Relaxed structures: PdRu6

In PdRu6, a fraction x of the Pd atoms was replaced by Rh. Every composition used one cell of 14 atoms with 2 of these sites, and the atoms and the lattice relaxed.

PdRu6 (C2/m), relaxed in r2SCAN (our DFT code):
{"group": "C2/m", "cell": {"a": 4.651, "b": 2.682, "c": 15.486, "beta": 95.73}, "sites": [["Pd", "2a", 0, 0, 0], ["Ru", "4i", 0.0717, 0.5, 0.7139], ["Ru", "4i", 0.1432, 0, 0.4291], ["Ru", "4i", 0.2156, 0.5, 0.1492]]}

PdRu6 (C2/m), relaxed in PBEsol (our DFT code):
{"group": "C2/m", "cell": {"a": 4.631, "b": 2.67, "c": 15.401, "beta": 95.74}, "sites": [["Pd", "2a", 0, 0, 0], ["Ru", "4i", 0.0716, 0.5, 0.714], ["Ru", "4i", 0.143, 0, 0.4289], ["Ru", "4i", 0.2153, 0.5, 0.1485]]}

PdRu6 (C2/m), relaxed in SG4 (VASP):
{"group": "C2/m", "cell": {"a": 4.629, "b": 2.669, "c": 15.394, "beta": 95.74}, "sites": [["Pd", "2a", 0, 0, 0], ["Ru", "4i", 0.0715, 0.5, 0.714], ["Ru", "4i", 0.143, 0, 0.4289], ["Ru", "4i", 0.2153, 0.5, 0.1484]]}

PdRhRu12 (P2/m), relaxed in PBEsol (our DFT code):
{"group": "P2/m", "cell": {"a": 4.624, "b": 2.667, "c": 15.356, "beta": 95.73}, "sites": [["Pd", "1e", 0.5, 0.5, 0], ["Rh", "1a", 0, 0, 0], ["Ru", "2m", 0.1434, 0, 0.4289], ["Ru", "2m", 0.2821, 0, 0.8525], ["Ru", "2m", 0.4294, 0, 0.2863], ["Ru", "2n", 0.0718, 0.5, 0.7151], ["Ru", "2n", 0.2122, 0.5, 0.1455], ["Ru", "2n", 0.3569, 0.5, 0.5713]]}

PdRhRu12 (P2/m), relaxed in SG4 (VASP):
{"group": "P2/m", "cell": {"a": 4.623, "b": 2.666, "c": 15.351, "beta": 95.74}, "sites": [["Pd", "1e", 0.5, 0.5, 0], ["Rh", "1a", 0, 0, 0], ["Ru", "2m", 0.1434, 0, 0.4289], ["Ru", "2m", 0.2823, 0, 0.8527], ["Ru", "2m", 0.4294, 0, 0.2863], ["Ru", "2n", 0.0717, 0.5, 0.7151], ["Ru", "2n", 0.2123, 0.5, 0.1454], ["Ru", "2n", 0.3568, 0.5, 0.5714]]}

PdRhRu12 (P2/m), relaxed in HSE06 (our DFT code):
{"group": "P2/m", "cell": {"a": 4.608, "b": 2.667, "c": 15.326, "beta": 95.78}, "sites": [["Pd", "1e", 0.5, 0.5, 0], ["Rh", "1a", 0, 0, 0], ["Ru", "2m", 0.1432, 0, 0.4294], ["Ru", "2m", 0.2784, 0, 0.851], ["Ru", "2m", 0.4314, 0, 0.2868], ["Ru", "2n", 0.0705, 0.5, 0.7154], ["Ru", "2n", 0.2115, 0.5, 0.1465], ["Ru", "2n", 0.3574, 0.5, 0.5713]]}

RhRu6 (C2/m), relaxed in r2SCAN (our DFT code):
{"group": "C2/m", "cell": {"a": 4.637, "b": 2.675, "c": 15.396, "beta": 95.77}, "sites": [["Rh", "2a", 0, 0, 0], ["Ru", "4i", 0.0713, 0.5, 0.7147], ["Ru", "4i", 0.1436, 0, 0.4287], ["Ru", "4i", 0.215, 0.5, 0.1449]]}

RhRu6 (C2/m), relaxed in PBEsol (our DFT code):
{"group": "C2/m", "cell": {"a": 4.617, "b": 2.663, "c": 15.324, "beta": 95.77}, "sites": [["Rh", "2a", 0, 0, 0], ["Ru", "4i", 0.0712, 0.5, 0.7147], ["Ru", "4i", 0.1436, 0, 0.4286], ["Ru", "4i", 0.2149, 0.5, 0.1446]]}

RhRu6 (C2/m), relaxed in SG4 (VASP):
{"group": "C2/m", "cell": {"a": 4.615, "b": 2.662, "c": 15.32, "beta": 95.77}, "sites": [["Rh", "2a", 0, 0, 0], ["Ru", "4i", 0.0712, 0.5, 0.7146], ["Ru", "4i", 0.1435, 0, 0.4286], ["Ru", "4i", 0.2148, 0.5, 0.1446]]}

RhRu6 (C2/m), relaxed in HSE06 (our DFT code):
{"group": "C2/m", "cell": {"a": 4.6, "b": 2.661, "c": 15.286, "beta": 95.78}, "sites": [["Rh", "2a", 0, 0, 0], ["Ru", "4i", 0.0703, 0.5, 0.7145], ["Ru", "4i", 0.143, 0, 0.4286], ["Ru", "4i", 0.2163, 0.5, 0.1456]]}
